Relaxed structures: NbS2

A second layer was laid on a sheet of NbS2, in different stackings. The atoms and the in-plane lattice relaxed, and the threefold axis kept the layers from sliding.

A sheet of NbS2, relaxed in rVV10:
3
Lattice="-3.4152 0 0 1.7076 -2.9577 0 0 0 15.9768" pbc="T T F"
S 0 -1.972 6.444
Nb 0 0 7.988
S -1.708 -0.986 9.533

A sheet of NbS2, two layers, parallel, S over Nb, relaxed in rVV10:
6
Lattice="-3.4116 0 0 1.7058 -2.9545 0 0 0 22.1593" pbc="T T F"
S -1.706 -0.985 6.488
Nb 0 -1.97 8.038
S 0 0 9.583
S 0 -1.97 12.576
Nb 0 0 14.122
S -1.706 -0.985 15.671

A sheet of NbS2, two layers, parallel, S over S, relaxed in rVV10:
6
Lattice="-3.4108 0 0 1.7054 -2.9538 0 0 0 22.8593" pbc="T T F"
S -1.705 -0.985 6.668
Nb 0 -1.969 8.219
S 0 0 9.763
S 0 0 13.096
Nb -1.705 -0.985 14.641
S 0 -1.969 16.191

A sheet of NbS2, two layers, parallel, S over a deeper S, relaxed in rVV10:
6
Lattice="-3.4114 0 0 1.7057 -2.9544 0 0 0 22.1593" pbc="T T F"
S -1.706 -0.985 6.567
Nb 0 -1.97 8.118
S 0 0 9.663
S -1.706 -0.985 12.496
Nb 0 -1.97 14.042
S 0 0 15.592

A sheet of NbS2, two layers, turned 180°, S over Nb, relaxed in rVV10:
6
Lattice="-3.4118 0 0 1.7059 -2.9547 0 0 0 22.1593" pbc="T T F"
S -1.706 -0.985 6.52
Nb 0 -1.97 8.068
S 0 0 9.615
S 0 -1.97 12.545
Nb -1.706 -0.985 14.09
S 0 0 15.639
